Relaxed structures: Pb2Hg4SSe5

In Pb2Hg4SSe5, every Pb atom was replaced by Mg or Zn. Each began in the structure of Pb2Hg4SSe5, and the atoms and the lattice relaxed within its symmetry.

Pb2Hg4SSe5 (P3m1), unstable to distortion according to a learned potential, relaxed in r2SCAN (VASP):
{"group": "P3m1", "cell": {"a": 4.362, "c": 23.203}, "sites": [["Hg", "1b", "1/3", "2/3", 0.6708], ["Hg", "1b", "1/3", "2/3", 0.9798], ["Hg", "1c", "2/3", "1/3", 0.5165], ["Hg", "1c", "2/3", "1/3", 0.8254], ["Pb", "1b", "1/3", "2/3", 0.3551], ["Pb", "1c", "2/3", "1/3", 0.1586], ["S", "1b", "1/3", "2/3", 0.4869], ["Se", "1b", "1/3", "2/3", 0.0983], ["Se", "1b", "1/3", "2/3", 0.7891], ["Se", "1c", "2/3", "1/3", 0.2929], ["Se", "1c", "2/3", "1/3", 0.6348], ["Se", "1c", "2/3", "1/3", 0.9436]]}

Pb2Hg4SSe5 (P3m1), unstable to distortion according to a learned potential, relaxed in WC (Quantum ESPRESSO):
{"group": "P3m1", "cell": {"a": 4.329, "c": 22.94}, "sites": [["Hg", "1b", "1/3", "2/3", 0.6706], ["Hg", "1b", "1/3", "2/3", 0.9813], ["Hg", "1c", "2/3", "1/3", 0.5147], ["Hg", "1c", "2/3", "1/3", 0.8259], ["Pb", "1b", "1/3", "2/3", 0.3554], ["Pb", "1c", "2/3", "1/3", 0.16], ["S", "1b", "1/3", "2/3", 0.4861], ["Se", "1b", "1/3", "2/3", 0.0994], ["Se", "1b", "1/3", "2/3", 0.7884], ["Se", "1c", "2/3", "1/3", 0.2926], ["Se", "1c", "2/3", "1/3", 0.6335], ["Se", "1c", "2/3", "1/3", 0.9436]]}

Mg2Hg4SSe5 (P3m1), relaxed in PBEsol (VASP):
{"group": "P3m1", "cell": {"a": 4.278, "c": 20.808}, "sites": [["Hg", "1b", "1/3", "2/3", 0.0084], ["Hg", "1b", "1/3", "2/3", 0.6612], ["Hg", "1c", "2/3", "1/3", 0.4875], ["Hg", "1c", "2/3", "1/3", 0.8346], ["Mg", "1b", "1/3", "2/3", 0.3342], ["Mg", "1c", "2/3", "1/3", 0.1729], ["S", "1b", "1/3", "2/3", 0.4523], ["Se", "1b", "1/3", "2/3", 0.1362], ["Se", "1b", "1/3", "2/3", 0.7892], ["Se", "1c", "2/3", "1/3", 0.2965], ["Se", "1c", "2/3", "1/3", 0.6163], ["Se", "1c", "2/3", "1/3", 0.9623]]}

Mg2Hg4SSe5 (P3m1), relaxed in WC (Quantum ESPRESSO):
{"group": "P3m1", "cell": {"a": 4.281, "c": 20.808}, "sites": [["Hg", "1b", "1/3", "2/3", 0.0083], ["Hg", "1b", "1/3", "2/3", 0.6612], ["Hg", "1c", "2/3", "1/3", 0.4875], ["Hg", "1c", "2/3", "1/3", 0.8346], ["Mg", "1b", "1/3", "2/3", 0.3342], ["Mg", "1c", "2/3", "1/3", 0.1728], ["S", "1b", "1/3", "2/3", 0.4524], ["Se", "1b", "1/3", "2/3", 0.1363], ["Se", "1b", "1/3", "2/3", 0.7892], ["Se", "1c", "2/3", "1/3", 0.2966], ["Se", "1c", "2/3", "1/3", 0.6163], ["Se", "1c", "2/3", "1/3", 0.9623]]}

Zn2Hg4SSe5 (P3m1), relaxed in PBEsol (VASP):
{"group": "P3m1", "cell": {"a": 4.179, "c": 20.776}, "sites": [["Hg", "1b", "1/3", "2/3", 0.016], ["Hg", "1b", "1/3", "2/3", 0.6611], ["Hg", "1c", "2/3", "1/3", 0.4833], ["Hg", "1c", "2/3", "1/3", 0.8384], ["S", "1b", "1/3", "2/3", 0.4425], ["Se", "1b", "1/3", "2/3", 0.1429], ["Se", "1b", "1/3", "2/3", 0.7877], ["Se", "1c", "2/3", "1/3", 0.2956], ["Se", "1c", "2/3", "1/3", 0.6108], ["Se", "1c", "2/3", "1/3", 0.9649], ["Zn", "1b", "1/3", "2/3", 0.3307], ["Zn", "1c", "2/3", "1/3", 0.1777]]}

Zn2Hg4SSe5 (P3m1), relaxed in WC (Quantum ESPRESSO):
{"group": "P3m1", "cell": {"a": 4.176, "c": 20.785}, "sites": [["Hg", "1b", "1/3", "2/3", 0.0163], ["Hg", "1b", "1/3", "2/3", 0.6612], ["Hg", "1c", "2/3", "1/3", 0.4832], ["Hg", "1c", "2/3", "1/3", 0.8386], ["S", "1b", "1/3", "2/3", 0.4423], ["Se", "1b", "1/3", "2/3", 0.1431], ["Se", "1b", "1/3", "2/3", 0.7876], ["Se", "1c", "2/3", "1/3", 0.2956], ["Se", "1c", "2/3", "1/3", 0.6106], ["Se", "1c", "2/3", "1/3", 0.9649], ["Zn", "1b", "1/3", "2/3", 0.3306], ["Zn", "1c", "2/3", "1/3", 0.1778]]}
